Relaxed structures: Mg4BiSbN6

In Mg4BiSbN6, every Sb atom was replaced by P, As or Nb. Each began in the structure of Mg4BiSbN6, and the atoms and the lattice relaxed within its symmetry.

Mg4BiPN6 (Cm), relaxed in PBEsol:
{"group": "Cm", "cell": {"a": 5.819, "b": 10.037, "c": 5.197, "beta": 90.58}, "sites": [["Bi", "2a", 0.3422, 0, 0.4913], ["Mg", "4b", 0.1542, 0.1752, 0.9962], ["Mg", "4b", 0.3347, 0.3397, 0.4996], ["N", "2a", 0.1741, 0.5, 0.3206], ["N", "2a", 0.3874, 0, 0.9102], ["N", "4b", 0.1684, 0.1711, 0.3966], ["N", "4b", 0.3023, 0.3627, 0.8966], ["P", "2a", 0.177, 0.5, 0.9928]]}

Mg4BiAsN6 (Cm), relaxed in PBEsol:
{"group": "Cm", "cell": {"a": 5.873, "b": 10.177, "c": 5.313, "beta": 90.36}, "sites": [["As", "2a", 0.3222, 0, 0.0066], ["Bi", "2a", 0.1661, 0.5, 0.5084], ["Mg", "4b", 0.1642, 0.1641, 0.4997], ["Mg", "4b", 0.3427, 0.3261, 0.0012], ["N", "2a", 0.1321, 0.5, 0.0967], ["N", "2a", 0.327, 0, 0.6576], ["N", "4b", 0.1877, 0.1473, 0.1086], ["N", "4b", 0.3318, 0.3298, 0.6093]]}

Mg4NbBiN6 (Cm), relaxed in PBEsol:
{"group": "Cm", "cell": {"a": 5.963, "b": 10.252, "c": 5.411, "beta": 90.26}, "sites": [["Bi", "2a", 0.3234, 0, 0.5078], ["Mg", "4b", 0.1622, 0.1731, 0.0036], ["Mg", "4b", 0.3366, 0.3331, 0.4975], ["N", "2a", 0.1686, 0.5, 0.6334], ["N", "2a", 0.352, 0, 0.1084], ["N", "4b", 0.1661, 0.1705, 0.6161], ["N", "4b", 0.3259, 0.3467, 0.1104], ["Nb", "2a", 0.1745, 0.5, 0.0024]]}

Mg4BiAsN6 (Cm), held on the lattice of Mg4BiSbN6, relaxed in r2SCAN:
{"group": "Cm", "cell": {"a": 5.942, "b": 10.346, "c": 5.448, "beta": 90.16}, "sites": [["As", "2a", 0.3223, 0, 0.0078], ["Bi", "2a", 0.1657, 0.5, 0.5083], ["Mg", "4b", 0.1648, 0.1641, 0.4986], ["Mg", "4b", 0.3429, 0.326, 0.9971], ["N", "2a", 0.1296, 0.5, 0.1012], ["N", "2a", 0.3282, 0, 0.6628], ["N", "4b", 0.1889, 0.1459, 0.1086], ["N", "4b", 0.3305, 0.3308, 0.6092]]}

Mg4BiAsN6 (Cm), held on the lattice of Mg4BiSbN6, relaxed in PBEsol:
{"group": "Cm", "cell": {"a": 5.947, "b": 10.36, "c": 5.444, "beta": 90.18}, "sites": [["As", "2a", 0.3228, 0, 0.0078], ["Bi", "2a", 0.1654, 0.5, 0.5083], ["Mg", "4b", 0.1647, 0.1641, 0.4987], ["Mg", "4b", 0.3429, 0.3262, 0.9978], ["N", "2a", 0.1305, 0.5, 0.1009], ["N", "2a", 0.328, 0, 0.662], ["N", "4b", 0.1889, 0.1462, 0.1085], ["N", "4b", 0.3302, 0.3308, 0.609]]}
